Relaxed structures: In7P6As

In In7P6As, every In atom was replaced by Al or Ga. Each began in the structure of In7P6As, and the atoms and the lattice relaxed within its symmetry.

In7P6As (R3m), relaxed in r2SCAN:
{"group": "R3m", "cell": {"a": 4.197, "c": 71.967}, "sites": [["As", "3a", 0, 0, 0.4641], ["In", "3a", 0, 0, 0.144], ["In", "3a", 0, 0, 0.2857], ["In", "3a", 0, 0, 0.4275], ["In", "3a", 0, 0, 0.5718], ["In", "3a", 0, 0, 0.7136], ["In", "3a", 0, 0, 0.8579], ["In", "3a", 0, 0, 0.9996], ["P", "3a", 0, 0, 0.0352], ["P", "3a", 0, 0, 0.1795], ["P", "3a", 0, 0, 0.3213], ["P", "3a", 0, 0, 0.6074], ["P", "3a", 0, 0, 0.7491], ["P", "3a", 0, 0, 0.8934]]}

Al7P6As (R3m), relaxed in r2SCAN:
{"group": "R3m", "cell": {"a": 3.894, "c": 66.768}, "sites": [["Al", "3a", 0, 0, 0.144], ["Al", "3a", 0, 0, 0.2857], ["Al", "3a", 0, 0, 0.4274], ["Al", "3a", 0, 0, 0.5718], ["Al", "3a", 0, 0, 0.7136], ["Al", "3a", 0, 0, 0.8579], ["Al", "3a", 0, 0, 0.9996], ["As", "3a", 0, 0, 0.4642], ["P", "3a", 0, 0, 0.0352], ["P", "3a", 0, 0, 0.1795], ["P", "3a", 0, 0, 0.3213], ["P", "3a", 0, 0, 0.6073], ["P", "3a", 0, 0, 0.7491], ["P", "3a", 0, 0, 0.8934]]}

Ga7P6As (R3m), relaxed in r2SCAN:
{"group": "R3m", "cell": {"a": 3.876, "c": 66.47}, "sites": [["As", "3a", 0, 0, 0.4642], ["Ga", "3a", 0, 0, 0.1441], ["Ga", "3a", 0, 0, 0.2857], ["Ga", "3a", 0, 0, 0.4274], ["Ga", "3a", 0, 0, 0.5718], ["Ga", "3a", 0, 0, 0.7135], ["Ga", "3a", 0, 0, 0.8579], ["Ga", "3a", 0, 0, 0.9996], ["P", "3a", 0, 0, 0.0352], ["P", "3a", 0, 0, 0.1795], ["P", "3a", 0, 0, 0.3212], ["P", "3a", 0, 0, 0.6073], ["P", "3a", 0, 0, 0.7491], ["P", "3a", 0, 0, 0.8934]]}
